Relaxed structures: TiIrCoGe

In TiIrCoGe, every Co atom was replaced by Fe, Ni or Ru. Each began in the structure of TiIrCoGe, and the atoms and the lattice relaxed within its symmetry.

TiIrCoGe (I-4m2), relaxed in HSE06:
{"group": "I-4m2", "cell": {"a": 3.898, "c": 6.946}, "sites": [["Co", "2d", 0, 0.5, 0.75], ["Ge", "2b", 0, 0, 0.5], ["Ir", "2c", 0, 0.5, 0.25], ["Ti", "2a", 0, 0, 0]]}

TiIrFeGe (I-4m2), relaxed in PBEsol:
{"group": "I-4m2", "cell": {"a": 3.977, "c": 6.633}, "sites": [["Fe", "2d", 0, 0.5, 0.75], ["Ge", "2b", 0, 0, 0.5], ["Ir", "2c", 0, 0.5, 0.25], ["Ti", "2a", 0, 0, 0]]}

TiIrNiGe (I-4m2), relaxed in PBEsol:
{"group": "I-4m2", "cell": {"a": 3.81, "c": 7.342}, "sites": [["Ge", "2b", 0, 0, 0.5], ["Ir", "2c", 0, 0.5, 0.25], ["Ni", "2d", 0, 0.5, 0.75], ["Ti", "2a", 0, 0, 0]]}

TiIrRuGe (I-4m2), relaxed in PBEsol:
{"group": "I-4m2", "cell": {"a": 4.063, "c": 6.771}, "sites": [["Ge", "2b", 0, 0, 0.5], ["Ir", "2c", 0, 0.5, 0.25], ["Ru", "2d", 0, 0.5, 0.75], ["Ti", "2a", 0, 0, 0]]}

TiIrRuGe (I-4m2), relaxed in HSE06:
{"group": "I-4m2", "cell": {"a": 4.082, "c": 6.713}, "sites": [["Ge", "2b", 0, 0, 0.5], ["Ir", "2c", 0, 0.5, 0.25], ["Ru", "2d", 0, 0.5, 0.75], ["Ti", "2a", 0, 0, 0]]}

TiIrRuGe (I-4m2), held on the lattice of TiIrCoGe, relaxed in r2SCAN:
{"group": "I-4m2", "cell": {"a": 3.873, "c": 7.09}, "sites": [["Ge", "2b", 0, 0, 0.5], ["Ir", "2c", 0, 0.5, 0.25], ["Ru", "2d", 0, 0.5, 0.75], ["Ti", "2a", 0, 0, 0]]}

TiIrRuGe (I-4m2), held on the lattice of TiIrCoGe, relaxed in PBEsol:
{"group": "I-4m2", "cell": {"a": 3.847, "c": 7.092}, "sites": [["Ge", "2b", 0, 0, 0.5], ["Ir", "2c", 0, 0.5, 0.25], ["Ru", "2d", 0, 0.5, 0.75], ["Ti", "2a", 0, 0, 0]]}
